Relaxed structures: Cu2SnS3

The amount of Zn in Cu2SnS3 was varied, by putting it in place of one Cu atom (site 1 of 2) in cells of 36 and 12 atoms. In each cell the atoms and the lattice relaxed.

Zn substituting for Cu (site 1 of 2) in Cu2SnS3 (Cc), 8.33% Zn, relaxed in r2SCAN:
36
Lattice="-1.0773 -5.7677 -6.3494 -1.0853 5.7526 -6.3343 8.8969 -0.0144 -6.3363" pbc="T T T"
S 6.853 1.015 -16.498
Sn 5.636 -1.114 -15.873
S 2.219 0.999 -13.498
S 5.726 3.013 -13.491
S 5.729 -1.072 -13.351
Sn 7.809 -4.659 -12.678
Sn 4.551 1.06 -12.658
Cu 4.558 -2.922 -12.6
Zn 1.306 -0.947 -12.603
S 4.635 -3.058 -10.321
S 1.099 -0.992 -10.276
S 7.735 -0.99 -10.304
S 1.298 2.731 -10.298
S 7.949 2.724 -10.31
S 4.418 4.763 -10.304
S 4.619 1.037 -10.115
Cu 3.495 -4.852 -9.463
Sn 3.446 -1.106 -9.499
Cu 0.081 -2.889 -9.424
Cu 6.75 -2.882 -9.441
Cu 0.153 0.937 -9.437
Cu 6.82 0.927 -9.427
Cu 3.42 2.891 -9.436
S -0.077 0.968 -7.158
S 0.171 -2.74 -7.135
S 6.611 0.961 -7.137
S 3.495 2.967 -7.13
S 3.482 -1.039 -6.975
S 0.091 4.72 -7.008
Cu 2.286 -2.893 -6.251
Cu 5.687 -0.953 -6.261
Cu -0.977 -0.945 -6.265
Sn 2.203 1.033 -6.314
Cu -1.066 2.825 -6.259
S 2.362 1.034 -3.777
Sn 1.135 -1.088 -3.217

Zn substituting for Cu (site 1 of 2) in Cu2SnS3 (Cc), 8.33% Zn, relaxed in LDA:
36
Lattice="-1.0819 -5.6623 -6.2089 -1.0836 5.6625 -6.2088 8.7458 -0.0014 -6.1756" pbc="T T T"
S 6.723 1.064 -16.089
Sn 5.504 -1.062 -15.514
S 2.121 1.009 -13.216
S 5.624 3.003 -13.179
S 5.633 -1.083 -13.008
Sn 7.656 -4.555 -12.38
Sn 4.444 1.047 -12.385
Cu 4.443 -2.86 -12.303
Zn 1.239 -0.916 -12.337
S 4.552 -3.013 -10.073
S 7.551 -0.963 -10.071
S 1.275 2.661 -10.089
S 7.821 2.664 -10.068
S 4.289 4.697 -10.084
S 1.014 -0.961 -10.048
S 4.554 1.076 -9.873
Sn 3.359 -1.056 -9.298
Cu 3.404 -4.755 -9.249
Cu 0.047 -2.827 -9.226
Cu 6.61 -2.812 -9.204
Cu 0.116 0.934 -9.245
Cu 6.695 0.922 -9.21
Cu 3.333 2.857 -9.233
S 0.175 -2.648 -6.993
S -0.126 0.958 -7.013
S 6.458 0.955 -6.976
S 3.46 2.945 -6.985
S 3.442 -1.052 -6.795
S 0.083 4.603 -6.839
Sn 2.155 1.024 -6.193
Cu 2.226 -2.831 -6.113
Cu -0.98 -0.919 -6.136
Cu 5.586 -0.917 -6.109
Cu -1.068 2.789 -6.126
S 2.341 1.061 -3.69
Sn 1.107 -1.063 -3.155

Zn substituting for Cu (site 1 of 2) in Cu2SnS3 (Cc), 25% Zn, relaxed in r2SCAN:
12
Lattice="3.3713 -5.7899 -0.0342 3.3141 5.757 0.0496 -2.2452 0.0568 6.4429" pbc="T T T"
Zn 3.449 -0.951 0.041
Sn 3.286 -4.737 0.1
Cu 3.318 2.811 0.098
S 3.35 -0.968 2.426
S 3.508 2.772 2.388
S 0.178 1.1 2.794
Sn 2.32 4.714 3.242
Cu 2.28 -2.864 3.304
Cu 2.417 0.96 3.275
S 2.057 1.048 5.545
S 2.32 -2.729 5.616
S -1.069 -1.048 5.681

Zn substituting for Cu (site 1 of 2) in Cu2SnS3 (Cc), 25% Zn, relaxed in LDA:
12
Lattice="3.3079 -5.6914 -0.0187 3.2683 5.6686 0.0517 -2.1911 0.0463 6.2883" pbc="T T T"
Sn 3.196 -4.637 0.123
Zn 3.373 -0.929 0.053
Cu 3.266 2.781 0.099
S 3.499 2.686 2.33
S 3.268 -0.964 2.385
S 0.223 1.106 2.741
Cu 2.258 -2.82 3.233
Cu 2.411 0.937 3.187
Sn 2.305 4.634 3.158
S 2.002 1.034 5.396
S 2.31 -2.678 5.491
S -1.052 -1.037 5.59
